Relaxed structures: In3GaSe2S2

Biaxial strain was applied to In3GaSe2S2 in the (0001) plane. Positive strain is tensile. The atoms and the rest of the lattice relaxed, so that the only stress is the imposed one.

In3GaSe2S2 (R3m), -0.5% biaxial strain in the (0001) plane, relaxed in PBE+D3(BJ) (VASP):
{"group": "R3m", "cell": {"a": 3.866, "c": 48.7}, "sites": [["Ga", "3a", 0, 0, 0.5003], ["In", "3a", 0, 0, 0.0007], ["In", "3a", 0, 0, 0.058], ["In", "3a", 0, 0, 0.5543], ["S", "3a", 0, 0, 0.416], ["S", "3a", 0, 0, 0.9122], ["Se", "3a", 0, 0, 0.3059], ["Se", "3a", 0, 0, 0.8103]]}

In3GaSe2S2 (R3m), -1% biaxial strain in the (0001) plane, relaxed in PBE+D3(BJ) (VASP):
{"group": "R3m", "cell": {"a": 3.847, "c": 48.861}, "sites": [["Ga", "3a", 0, 0, 0.4996], ["In", "3a", 0, 0, 0.4458], ["In", "3a", 0, 0, 0.9421], ["In", "3a", 0, 0, 0.9992], ["S", "3a", 0, 0, 0.0878], ["S", "3a", 0, 0, 0.584], ["Se", "3a", 0, 0, 0.1897], ["Se", "3a", 0, 0, 0.6942]]}

In3GaSe2S2 (R3m), -1.5% biaxial strain in the (0001) plane, relaxed in PBE+D3(BJ) (VASP):
{"group": "R3m", "cell": {"a": 3.828, "c": 49.022}, "sites": [["Ga", "3a", 0, 0, 0.5005], ["In", "3a", 0, 0, 0.001], ["In", "3a", 0, 0, 0.0578], ["In", "3a", 0, 0, 0.5541], ["S", "3a", 0, 0, 0.4161], ["S", "3a", 0, 0, 0.9123], ["Se", "3a", 0, 0, 0.3058], ["Se", "3a", 0, 0, 0.8103]]}

In3GaSe2S2 (R3m), -1.5% biaxial strain in the (0001) plane, other dimensions held, relaxed in PBE+D3(BJ) (VASP):
{"group": "R3m", "cell": {"a": 3.828, "c": 48.573}, "sites": [["Ga", "3a", 0, 0, 0.5003], ["In", "3a", 0, 0, 0.0007], ["In", "3a", 0, 0, 0.058], ["In", "3a", 0, 0, 0.5543], ["S", "3a", 0, 0, 0.4164], ["S", "3a", 0, 0, 0.9126], ["Se", "3a", 0, 0, 0.3054], ["Se", "3a", 0, 0, 0.8099]]}
